Relaxed structures: In2Al2P3As

In In2Al2P3As, every P atom was replaced by N or Sb. Each began in the structure of In2Al2P3As, and the atoms and the lattice relaxed within its symmetry.

In2Al2N3As (P-4m2), unstable to distortion according to a learned potential, relaxed in r2SCAN (our DFT code):
{"group": "P-4m2", "cell": {"a": 3.198, "c": 12.009}, "sites": [["Al", "2g", 0, 0.5, 0.9126], ["As", "1c", 0.5, 0.5, 0.5], ["In", "2g", 0, 0.5, 0.2933], ["N", "1b", 0.5, 0.5, 0], ["N", "2e", 0, 0, 0.1726]]}

In2Al2N3As (P-4m2), unstable to distortion according to a learned potential, relaxed in PBEsol (Quantum ESPRESSO):
{"group": "P-4m2", "cell": {"a": 3.187, "c": 11.989}, "sites": [["Al", "2g", 0, 0.5, 0.9116], ["As", "1c", 0.5, 0.5, 0.5], ["In", "2g", 0, 0.5, 0.2947], ["N", "1b", 0.5, 0.5, 0], ["N", "2e", 0, 0, 0.1744]]}
